Computed properties of Ba3CaPb2O8 (P-3m1)

Ba3CaPb2O8 was built from Ba3CaGe2O8 (P-3m1) by replacing Ge by Pb.

Structure relaxed by HSE06 in the program VASP. Relaxed separately: r2SCAN (VASP) and the machine-learned potential MACE-MPA-0.

Computing times, on virtual CPUs of a shared Intel Xeon server
Method | k-points | One run
HSE06 (VASP) | 3×3×2 | not given
r2SCAN (VASP) | 5×5×3 | not given
MS2 (GPAW) | 5×5×3 | 16 min on 6 CPUs
HLE17 (VASP) | 5×5×3 | not given
r2SCAN0 (VASP) | 3×3×2 | not given
HSE06+BSE (VASP) | 5×5×3 | not given
MACE-MPA-0 | n/a | under 1 s on 1 CPU
One run is the wall time to compute the 14-atom cell from scratch, at fixed geometry with those k-points, plus any analysis of its bands, orbitals and charges, which differs between methods. Semilocal runs correct the energies, forces and stresses of HSE06 (VASP) for a coarse k-mesh, and a single run's time leaves them out. The time of a method with +BSE in its name includes its semilocal bands and screening, but not the run whose gap it borrows.

A machine-learned potential finds that this structure, once disturbed, distorts and gains at least 69 meV per atom. Spin-orbit coupling is left out of the properties listed below, though the crystal holds Pb. The HSE06 k-mesh is coarse, which can put its gap about 0.05 eV off.

Property | Method and value
Band gap (eV) | HSE06 gives 3.40, r2SCAN gives 2.26
Formation energy (eV/atom) | HSE06 gives −1.963, r2SCAN gives −2.152, MACE-MPA-0 gives −2.040
Volume per atom (Å³) | HSE06 gives 18.53, r2SCAN gives 18.51, MACE-MPA-0 gives 19.28
Harmonic-mean electron mass (m_e) | r2SCAN gives 0.459
Harmonic-mean hole mass (m_e) | r2SCAN gives 1.14
Highest TO phonon at Γ (cm⁻¹) | MACE-MPA-0 gives 689

In HSE06 the gap is direct; the valence edge is mainly O p; the conduction edge is mainly O p and Pb s. r2SCAN0 typically makes a semiconductor's gap 0.7 eV too wide. The hybrid r2SCAN0 in the program VASP disagrees on the band gap, giving 4.41 eV. HLE17 in the program VASP disagrees on the harmonic-mean electron mass, giving 0.589 m_e. Excitons were added by the Bethe-Salpeter equation (HSE06+BSE, in VASP), on r2SCAN bands moved rigidly to the gap of HSE06. In tests, such excitons' binding energies lay 10 to 90% above those of published calculations. The ions are held still. In a polar crystal their screening weakens the real binding, at times severalfold if it is well under 1 eV. The equation's k-mesh and limited bands can put its refractive index 5% off, or 10% near the absorption edge. HSE06's gap is often 1 to 3 eV too narrow in a wide-gap crystal, and about 1 eV in a thin film, which puts the excitons too low by as much, and an index up to 15% too high. In HSE06+BSE, the lowest direct exciton's binding energy is 0.63 eV, the lowest bright exciton's energy is 2.80 eV and the mean refractive index at 589 nm is 2.19. The binding energy counts from the smallest direct gap, and that exciton is dark or weak.

At 0 K, PBEsol in the program GPAW finds it unstable, with imaginary vibration at the zone centre (down to 120i cm⁻¹).

The crystal is trigonal, P-3m1 (No. 164), with a = 6.215 Å, c = 7.757 Å. Its sites are O 2d (1/3, 2/3, 0.064), 6i (0.3283, 0.1642, 0.313); Ca 1b (0, 0, 1/2); Pb 2d (2/3, 1/3, 0.193); Ba 1a (0, 0, 0), 2d (1/3, 2/3, 0.368). Ca has 6 O at 2.29 Å; Pb has 4 O at 1.99 to 2.04 Å.